Relaxed structures: Zr3Cu4Ge2

A uniaxial stress strained Zr3Cu4Ge2 along [1-100]. Positive strain is tensile. Indices refer to the conventional cell of the ordered crystal (P-62m). The atoms and the rest of the lattice relaxed, so that the only stress is the imposed one.

Zr3Cu4Ge2 (P-62m), relaxed in PBEsol (GPAW):
{"group": "P-62m", "cell": {"a": 6.367, "c": 3.977}, "sites": [["Cu", "1b", 0, 0, 0.5], ["Cu", "3f", 0, 0.2391, 0], ["Ge", "2c", "1/3", "2/3", 0], ["Zr", "3g", 0, 0.5906, 0.5]]}

Zr3Cu4Ge2 (P-62m), -1% uniaxial strain along [1-100], relaxed in PBEsol (GPAW):
{"group": "Amm2", "cell": {"a": 3.993, "b": 10.918, "c": 6.38}, "sites": [["Cu", "2a", 0, 0, 0.7615], ["Cu", "2b", 0.5, 0, 0.0014], ["Cu", "4d", 0, 0.1191, 0.1199], ["Ge", "4d", 0, 0.167, 0.4995], ["Zr", "2b", 0.5, 0, 0.41], ["Zr", "4e", 0.5, 0.2048, 0.7941]]}

Zr3Cu4Ge2 (P-62m), +1% uniaxial strain along [1-100], relaxed in PBEsol (GPAW):
{"group": "Amm2", "cell": {"a": 3.959, "b": 11.138, "c": 6.357}, "sites": [["Cu", "2a", 0, 0, 0.2398], ["Cu", "2b", 0.5, 0, 0.0012], ["Cu", "4d", 0, 0.1201, 0.8807], ["Ge", "4d", 0, 0.1663, 0.4996], ["Zr", "2b", 0.5, 0, 0.5913], ["Zr", "4e", 0.5, 0.2045, 0.2035]]}

Zr3Cu4Ge2 (P-62m), +2% uniaxial strain along [1-100], relaxed in PBEsol (GPAW):
{"group": "Amm2", "cell": {"a": 3.94, "b": 11.248, "c": 6.35}, "sites": [["Cu", "2a", 0, 0, 0.2405], ["Cu", "2b", 0.5, 0, 0.0023], ["Cu", "4d", 0, 0.1207, 0.8809], ["Ge", "4d", 0, 0.166, 0.4993], ["Zr", "2b", 0.5, 0, 0.592], ["Zr", "4e", 0.5, 0.2043, 0.2025]]}

Zr3Cu4Ge2 (P-62m), +2% uniaxial strain along [1-100], other dimensions held, relaxed in PBEsol (GPAW):
{"group": "Amm2", "cell": {"a": 3.977, "b": 11.248, "c": 6.367}, "sites": [["Cu", "2a", 0, 0, 0.2398], ["Cu", "2b", 0.5, 0, 0.0021], ["Cu", "4d", 0, 0.1203, 0.881], ["Ge", "4d", 0, 0.166, 0.4993], ["Zr", "2b", 0.5, 0, 0.5915], ["Zr", "4e", 0.5, 0.2046, 0.2029]]}
